Sr2Ga3Ge (Pmm2)

This crystal was derived from Sr2Al3Ge (Pmm2) by replacing Al by Ga.

The DFT code relaxed the cell in r2SCAN, with the DFT code's soft PAW datasets, plane waves to 500 eV, Gaussian smearing of 0.1 eV. A copy was also relaxed with the hybrid HSE06.

Computing times, on virtual CPUs of a shared AMD EPYC server
Method | k-points | One run
r2SCAN | 8×8×5 | 80 s on 1 CPU
r2SCAN+D3(BJ) | 8×8×5 | 52 s on 1 CPU
HSE06 | 7×7×4 | 77 s on 4 CPUs
One run is the wall time to compute the 6-atom cell from scratch, at fixed geometry with those k-points, plus any analysis of its bands, orbitals and charges, which differs between methods.

The plasma energy is the unscreened one, from the bands' slopes on the Fermi surface, which was sampled on a fine grid of its own, and not on the k-mesh. It is not the plasmon's energy, which is shifted by transitions between bands. Among metals that have been measured, Drude fits to optical data mostly come within 10% of such values for simple and noble metals. They are up to about 40% lower for transition metals and their compounds, and lower still for strongly correlated ones. The mean over directions is a root mean square. The product ρλ of resistivity and mean free path follows from the Fermi surface alone, which was sampled on a fine grid of its own, and not on the k-mesh. It assumes one mean free path λ for all electrons, and gives neither ρ nor λ by itself. The smaller it is, the less resistivity a thin film's or wire's surfaces add. As a guide to real films it is rough: among metals that have been measured, fits to resistivity against thickness match it for some, and are larger for most, at times tenfold. The mean over directions is a harmonic one. HSE06 tends to make a metal's bands too wide and its moments too large, so a GGA is often nearer to measurement.

Property | Method and value
Formation energy (eV/atom) | r2SCAN gives −0.643, HSE06 gives −0.571
Volume per atom (Å³) | r2SCAN gives 25.19, HSE06 gives 25.51
Drude plasma energy (mean over directions), in eV | r2SCAN gives 3.10
Resistivity times mean free path, ρλ (mean over directions), in 10⁻¹⁶ Ω m² | r2SCAN gives 30.9

It has no band gap in r2SCAN. It has none in HSE06 either.

At 0 K, HSE06 finds no imaginary vibration at the zone centre, though the machine-learned potential PET-OMat-S finds a vibration that is very soft or unstable.

data_Sr2Ga3Ge
_symmetry_space_group_name_H-M 'Pmm2'
_symmetry_Int_Tables_number 25
_cell_length_a 4.295
_cell_length_b 4.748
_cell_length_c 7.412
_cell_angle_alpha 90
_cell_angle_beta 90
_cell_angle_gamma 90
loop_
_atom_site_label
_atom_site_fract_x
_atom_site_fract_y
_atom_site_fract_z
Ga1 0 0.5 0.3355
Ga2 0 0.5 0.6673
Ga3 0.5 0.5 0.8247
Ge1 0.5 0.5 0.1602
Sr1 0 0 0.9992
Sr2 0.5 0 0.494